Relaxed structures: Mg2Cd4SSe5

One point defect at a time was put into Mg2Cd4SSe5: Se vacancy (site 3 of 5); Se vacancy (site 5 of 5). The perfect cell has 48 atoms. Its lattice was held, and the atoms relaxed.

Mg2Cd4SSe5 (Pm), relaxed in HSE06:
{"group": "Pm", "cell": {"a": 7.38, "b": 4.273, "c": 10.455, "beta": 90.04}, "sites": [["Cd", "1a", 0.3308, 0, 0.3299], ["Cd", "1a", 0.6698, 0, 0.6733], ["Cd", "1b", 0.1647, 0.5, 0.6714], ["Cd", "1b", 0.5093, 0.5, 0.9941], ["Mg", "1a", 0.9899, 0, 0.999], ["Mg", "1b", 0.8355, 0.5, 0.3322], ["S", "1a", 0.6746, 0, 0.9178], ["Se", "1a", 0.3344, 0, 0.5844], ["Se", "1a", 0.9905, 0, 0.2468], ["Se", "1b", 0.1599, 0.5, 0.9246], ["Se", "1b", 0.5083, 0.5, 0.2479], ["Se", "1b", 0.8323, 0.5, 0.5785]]}

A neutral Se vacancy (site 3 of 5) in Mg2Cd4SSe5 (Pm), 48-atom cell, relaxed in HSE06:
47
Lattice="7.3799 8.5459 -0.0026 7.3799 -8.5459 -0.0026 -7.3763 0 -10.4521" pbc="T T T"
Mg 0.131 -4.251 -10.419
Cd -3.717 -2.157 -10.418
Cd 3.663 -2.116 -10.421
Mg -7.248 -0.022 -10.416
Mg 0.118 0.016 -10.424
Cd -3.728 2.136 -10.393
Mg 0.118 4.257 -10.424
Se -1.141 -6.409 -9.716
S 2.497 0.102 -9.741
S 2.497 4.171 -9.741
S 2.464 -4.253 -9.575
Se -1.146 -2.107 -9.606
S -4.916 -0.02 -9.572
Se -1.157 2.136 -9.625
Se -1.146 6.38 -9.606
Cd 2.475 0.066 -7.165
Cd 2.475 4.207 -7.165
Cd 6.124 2.136 -7.08
Cd 2.493 -4.225 -7.007
Cd -4.887 -0.048 -7.004
Cd -1.247 2.136 -6.967
Cd 6.145 -2.231 -6.934
Cd -1.235 -2.042 -6.931
Se 1.233 -6.409 -6.11
Se 1.27 -2.067 -6.083
Se 4.92 -0.021 -6.123
Se 1.252 2.136 -6.061
Se 4.92 4.294 -6.123
Se 1.27 6.34 -6.083
Se 4.886 -4.341 -5.894
Se -2.494 0.068 -5.892
Mg 8.102 2.136 -3.656
Mg 8.603 -2.18 -3.498
Mg 1.223 -2.093 -3.495
Cd 4.855 -0.131 -3.456
Mg 1.246 2.136 -3.452
Cd 4.855 4.404 -3.456
Cd 4.792 -7.992 -3.153
Cd 4.792 -4.826 -3.153
Se 7.425 -4.298 -2.558
Se 3.647 -2.348 -2.616
Se 11.026 -1.925 -2.618
Se 0.045 0.025 -2.556
Se 7.411 -0.04 -2.589
Se 3.683 2.136 -2.607
Se 7.411 4.313 -2.589
Cd 11.172 2.136 -0.468

A neutral Se vacancy (site 3 of 5) in Mg2Cd4SSe5 (Pm), 48-atom cell, relaxed in PBEsol:
47
Lattice="7.3178 8.4847 -0.001 7.3178 -8.4847 -0.001 -7.3164 0 -10.3731" pbc="T T T"
Mg 0.12 -4.219 -10.323
Cd -3.69 -2.142 -10.342
Cd 3.628 -2.101 -10.343
Mg -7.198 -0.023 -10.322
Mg 0.115 0.016 -10.332
Cd -3.703 2.121 -10.312
Mg 0.115 4.226 -10.332
S 2.501 0.116 -9.686
S 2.501 4.126 -9.686
Se -1.16 -6.363 -9.635
S 2.456 -4.22 -9.502
Se -1.156 -2.088 -9.509
S -4.862 -0.022 -9.501
Se -1.165 2.121 -9.532
Se -1.156 6.33 -9.509
Cd 2.467 0.077 -7.138
Cd 2.467 4.165 -7.138
Cd 2.484 -4.191 -6.961
Cd -4.834 -0.052 -6.96
Cd 6.066 2.121 -7.015
Cd 6.085 -2.225 -6.86
Cd -1.233 -2.018 -6.859
Cd -1.252 2.121 -6.901
Se 1.233 -6.363 -6.098
Se 1.27 -2.039 -6.066
Se 4.877 -0.023 -6.067
Se 4.877 4.265 -6.067
Se 1.27 6.281 -6.066
Se 1.241 2.121 -6.036
Se 4.838 -4.314 -5.81
Se -2.479 0.071 -5.809
Mg 8.08 2.121 -3.63
Mg 8.528 -2.177 -3.484
Mg 1.211 -2.066 -3.483
Cd 4.82 -0.129 -3.421
Mg 1.225 2.121 -3.433
Cd 4.82 4.372 -3.421
Cd 4.723 -7.901 -3.099
Cd 4.723 -4.826 -3.099
Se 3.628 -2.343 -2.598
Se 10.946 -1.899 -2.599
Se 7.35 -0.046 -2.568
Se 3.658 2.121 -2.583
Se 7.35 4.288 -2.568
Se 7.328 -4.271 -2.537
Se 0.01 0.029 -2.536
Cd 11.084 2.121 -0.515

A neutral Se vacancy (site 3 of 5) in Mg2Cd4SSe5 (Pm), 48-atom cell, relaxed in r2SCAN:
47
Lattice="7.3697 8.5325 -0.0023 7.3697 -8.5325 -0.0023 -7.3665 0 -10.4363" pbc="T T T"
Mg 0.128 -4.244 -10.401
Cd -3.707 -2.157 -10.398
Cd 3.663 -2.109 -10.4
Mg -7.242 -0.022 -10.399
Mg 0.119 0.018 -10.409
Cd -3.72 2.133 -10.373
Mg 0.119 4.249 -10.409
Se -1.144 -6.399 -9.707
S 2.501 0.115 -9.739
S 2.501 4.151 -9.739
S 2.461 -4.244 -9.561
Se -1.14 -2.101 -9.586
S -4.908 -0.022 -9.558
Se -1.152 2.133 -9.607
Se -1.14 6.367 -9.586
Cd 2.477 0.074 -7.168
Cd 2.477 4.193 -7.168
Cd 6.113 2.133 -7.075
Cd 2.496 -4.215 -6.996
Cd -4.874 -0.052 -6.993
Cd -1.249 2.133 -6.952
Cd 6.136 -2.235 -6.915
Cd -1.234 -2.031 -6.913
Se 1.234 -6.399 -6.107
Se 1.274 -2.056 -6.075
Se 4.914 -0.022 -6.112
Se 4.914 4.288 -6.112
Se 1.274 6.322 -6.075
Se 1.251 2.133 -6.049
Se 4.878 -4.337 -5.863
Se -2.492 0.07 -5.861
Mg 8.069 2.133 -3.661
Mg 8.588 -2.179 -3.494
Mg 1.218 -2.087 -3.492
Cd 4.844 -0.139 -3.446
Mg 1.24 2.133 -3.445
Cd 4.844 4.405 -3.446
Cd 4.772 -7.951 -3.126
Cd 4.772 -4.847 -3.126
Se 7.408 -4.291 -2.554
Se 3.64 -2.356 -2.611
Se 11.01 -1.91 -2.614
Se 0.038 0.025 -2.552
Se 7.401 -0.041 -2.585
Se 3.677 2.133 -2.602
Se 7.401 4.308 -2.585
Cd 11.166 2.133 -0.519

A neutral Se vacancy (site 5 of 5) in Mg2Cd4SSe5 (Pm), 48-atom cell, relaxed in HSE06:
47
Lattice="7.3799 8.5459 -0.0026 7.3799 -8.5459 -0.0026 -7.3763 0 -10.4521" pbc="T T T"
Cd 3.586 -2.154 -10.411
Cd 3.586 2.154 -10.411
Mg 0.045 0 -10.263
Se -1.219 -6.411 -9.677
Se -1.192 -2.15 -9.686
Se -1.192 2.15 -9.686
Se -1.219 6.411 -9.677
S 2.388 -4.299 -9.61
S -5 0 -9.615
S 2.389 0 -9.584
S 2.388 4.299 -9.61
Cd -4.954 0 -7.059
Cd 2.432 -4.296 -7.042
Cd -1.206 -2.146 -7.01
Cd 6.092 -2.087 -7.022
Cd 2.519 0 -6.977
Cd -1.206 2.146 -7.01
Cd 6.092 2.087 -7.022
Cd 2.432 4.296 -7.042
Se 4.902 -4.281 -6.108
Se 1.253 -2.14 -6.056
Se 8.571 -2.118 -6.063
Se -2.475 0 -6.13
Se 1.253 2.14 -6.056
Se 8.571 2.118 -6.063
Se 4.902 4.281 -6.108
Se 4.944 0 -5.944
Mg 1.323 -2.11 -3.469
Mg 8.447 -2.121 -3.505
Cd 12.301 0 -3.47
Mg 1.323 2.11 -3.469
Mg 8.447 2.121 -3.505
Cd 4.846 -4.274 -3.429
Cd 4.846 4.274 -3.429
Cd 5.841 0 -3.182
Se 3.782 -1.993 -2.652
Se 3.782 1.993 -2.652
Se 7.417 -4.31 -2.605
Se 10.877 -2.093 -2.618
Se 0.063 0 -2.601
Se 10.877 2.093 -2.618
Se 7.417 4.31 -2.605
Mg 7.444 -4.293 -0.012
Cd 3.589 -2.124 -0.033
Mg 0.044 0 -0.006
Cd 3.589 2.124 -0.033
Mg 7.444 4.293 -0.012

A neutral Se vacancy (site 5 of 5) in Mg2Cd4SSe5 (Pm), 48-atom cell, relaxed in PBEsol:
47
Lattice="7.3178 8.4847 -0.001 7.3178 -8.4847 -0.001 -7.3164 0 -10.3731" pbc="T T T"
Mg -7.277 0 -10.371
Cd 3.549 -2.14 -10.33
Cd 3.549 2.14 -10.33
Mg 0.041 0 -10.238
Se -1.229 -6.368 -9.583
Se -1.196 -2.134 -9.609
Se -1.196 2.134 -9.609
Se -1.229 6.368 -9.583
S 2.383 -4.276 -9.535
S -4.942 0 -9.547
S 2.38 0 -9.513
S 2.383 4.276 -9.535
Cd 2.421 -4.276 -6.992
Cd -1.195 -2.124 -6.959
Cd 6.034 -2.066 -6.952
Cd -4.908 0 -7.016
Cd -1.195 2.124 -6.959
Cd 6.034 2.066 -6.952
Cd 2.421 4.276 -6.992
Cd 2.506 0 -6.94
Se 4.867 -4.254 -6.052
Se -2.455 0 -6.074
Se 4.867 4.254 -6.052
Se 1.254 -2.127 -6.034
Se 8.499 -2.098 -6.022
Se 1.254 2.127 -6.034
Se 8.499 2.098 -6.022
Se 4.899 0 -5.852
Mg 1.324 -2.096 -3.454
Mg 8.323 -2.054 -3.463
Mg 1.324 2.096 -3.454
Mg 8.323 2.054 -3.463
Cd 4.798 -4.256 -3.395
Cd 12.189 0 -3.432
Cd 4.798 4.256 -3.395
Cd 5.793 0 -3.143
Se 7.348 -4.28 -2.589
Se 10.771 -2.076 -2.594
Se 3.789 -1.957 -2.638
Se 0.057 0 -2.586
Se 3.789 1.957 -2.638
Se 10.771 2.076 -2.594
Se 7.348 4.28 -2.589
Mg 7.377 -4.268 -0.002
Cd 3.563 -2.109 -0.035
Cd 3.563 2.109 -0.035
Mg 7.377 4.268 -0.002

A neutral Se vacancy (site 5 of 5) in Mg2Cd4SSe5 (Pm), 48-atom cell, relaxed in r2SCAN:
47
Lattice="7.3697 8.5325 -0.0023 7.3697 -8.5325 -0.0023 -7.3665 0 -10.4363" pbc="T T T"
Cd 3.579 -2.152 -10.389
Cd 3.579 2.152 -10.389
Mg 0.037 0 -10.278
Se -1.222 -6.403 -9.659
Se -1.191 -2.147 -9.678
Se -1.191 2.147 -9.678
Se -1.222 6.403 -9.659
S 2.381 -4.296 -9.597
S -4.997 0 -9.604
S 2.377 0 -9.573
S 2.381 4.296 -9.597
Cd -4.948 0 -7.052
Cd 2.429 -4.294 -7.033
Cd -1.2 -2.141 -7.005
Cd 6.074 -2.077 -7.007
Cd 2.523 0 -6.972
Cd -1.2 2.141 -7.005
Cd 6.074 2.077 -7.007
Cd 2.429 4.294 -7.033
Se 4.896 -4.278 -6.097
Se 8.553 -2.113 -6.051
Se -2.471 0 -6.121
Se 8.553 2.113 -6.051
Se 4.896 4.278 -6.097
Se 1.256 -2.137 -6.048
Se 1.256 2.137 -6.048
Se 4.934 0 -5.904
Mg 1.33 -2.103 -3.466
Mg 8.425 -2.123 -3.497
Cd 12.288 0 -3.463
Mg 1.33 2.103 -3.466
Mg 8.425 2.123 -3.497
Cd 4.836 -4.271 -3.419
Cd 4.836 4.271 -3.419
Cd 5.879 0 -3.145
Se 3.79 -1.978 -2.655
Se 3.79 1.978 -2.655
Se 7.409 -4.313 -2.601
Se 10.853 -2.086 -2.612
Se 0.068 0 -2.597
Se 10.853 2.086 -2.612
Se 7.409 4.313 -2.601
Mg 7.426 -4.29 -0.011
Cd 3.586 -2.121 -0.037
Mg 0.039 0 -0.006
Cd 3.586 2.121 -0.037
Mg 7.426 4.29 -0.011
